Relaxed structures: TiAl2

Hydrostatic pressure was applied to TiAl2. The atoms and the lattice relaxed at each pressure.

TiAl2 (Cmmm), at 1.5 GPa, relaxed in r2SCAN:
{"group": "Cmmm", "cell": {"a": 3.898, "b": 12.027, "c": 3.973}, "sites": [["Al", "2a", 0, 0, 0], ["Al", "2c", 0, 0.5, 0.5], ["Al", "4j", 0, 0.1723, 0.5], ["Ti", "4i", 0, 0.3435, 0]]}

TiAl2 (Cmmm), at 1.5 GPa, relaxed in PBEsol:
{"group": "Cmmm", "cell": {"a": 3.886, "b": 12.006, "c": 3.953}, "sites": [["Al", "2a", 0, 0, 0], ["Al", "2c", 0, 0.5, 0.5], ["Al", "4j", 0, 0.1727, 0.5], ["Ti", "4i", 0, 0.3437, 0]]}

TiAl2 (Cmmm), at 1.5 GPa, relaxed in HSE06:
{"group": "Cmmm", "cell": {"a": 3.891, "b": 11.994, "c": 3.983}, "sites": [["Al", "2a", 0, 0, 0], ["Al", "2c", 0, 0.5, 0.5], ["Al", "4j", 0, 0.173, 0.5], ["Ti", "4i", 0, 0.3432, 0]]}

TiAl2 (Cmmm), at 3 GPa, relaxed in r2SCAN:
{"group": "Cmmm", "cell": {"a": 3.882, "b": 11.982, "c": 3.957}, "sites": [["Al", "2a", 0, 0, 0], ["Al", "2c", 0, 0.5, 0.5], ["Al", "4j", 0, 0.1722, 0.5], ["Ti", "4i", 0, 0.3434, 0]]}

TiAl2 (Cmmm), at 3 GPa, relaxed in PBEsol:
{"group": "Cmmm", "cell": {"a": 3.87, "b": 11.959, "c": 3.936}, "sites": [["Al", "2a", 0, 0, 0], ["Al", "2c", 0, 0.5, 0.5], ["Al", "4j", 0, 0.1725, 0.5], ["Ti", "4i", 0, 0.3436, 0]]}

TiAl2 (Cmmm), at 3 GPa, relaxed in HSE06:
{"group": "Cmmm", "cell": {"a": 3.875, "b": 11.948, "c": 3.967}, "sites": [["Al", "2a", 0, 0, 0], ["Al", "2c", 0, 0.5, 0.5], ["Al", "4j", 0, 0.1729, 0.5], ["Ti", "4i", 0, 0.3431, 0]]}

TiAl2 (Cmmm), at 4.5 GPa, relaxed in r2SCAN:
{"group": "Cmmm", "cell": {"a": 3.868, "b": 11.938, "c": 3.941}, "sites": [["Al", "2a", 0, 0, 0], ["Al", "2c", 0, 0.5, 0.5], ["Al", "4j", 0, 0.1721, 0.5], ["Ti", "4i", 0, 0.3433, 0]]}

TiAl2 (Cmmm), at 4.5 GPa, relaxed in PBEsol:
{"group": "Cmmm", "cell": {"a": 3.855, "b": 11.914, "c": 3.92}, "sites": [["Al", "2a", 0, 0, 0], ["Al", "2c", 0, 0.5, 0.5], ["Al", "4j", 0, 0.1724, 0.5], ["Ti", "4i", 0, 0.3435, 0]]}

TiAl2 (Cmmm), at 4.5 GPa, relaxed in HSE06:
{"group": "Cmmm", "cell": {"a": 3.861, "b": 11.905, "c": 3.951}, "sites": [["Al", "2a", 0, 0, 0], ["Al", "2c", 0, 0.5, 0.5], ["Al", "4j", 0, 0.1728, 0.5], ["Ti", "4i", 0, 0.3431, 0]]}

TiAl2 (Cmmm), at 6 GPa, relaxed in r2SCAN:
{"group": "Cmmm", "cell": {"a": 3.854, "b": 11.897, "c": 3.926}, "sites": [["Al", "2a", 0, 0, 0], ["Al", "2c", 0, 0.5, 0.5], ["Al", "4j", 0, 0.1719, 0.5], ["Ti", "4i", 0, 0.3433, 0]]}

TiAl2 (Cmmm), at 6 GPa, relaxed in PBEsol:
{"group": "Cmmm", "cell": {"a": 3.841, "b": 11.872, "c": 3.906}, "sites": [["Al", "2a", 0, 0, 0], ["Al", "2c", 0, 0.5, 0.5], ["Al", "4j", 0, 0.1723, 0.5], ["Ti", "4i", 0, 0.3434, 0]]}

TiAl2 (Cmmm), at 6 GPa, relaxed in HSE06:
{"group": "Cmmm", "cell": {"a": 3.848, "b": 11.864, "c": 3.936}, "sites": [["Al", "2a", 0, 0, 0], ["Al", "2c", 0, 0.5, 0.5], ["Al", "4j", 0, 0.1726, 0.5], ["Ti", "4i", 0, 0.3431, 0]]}
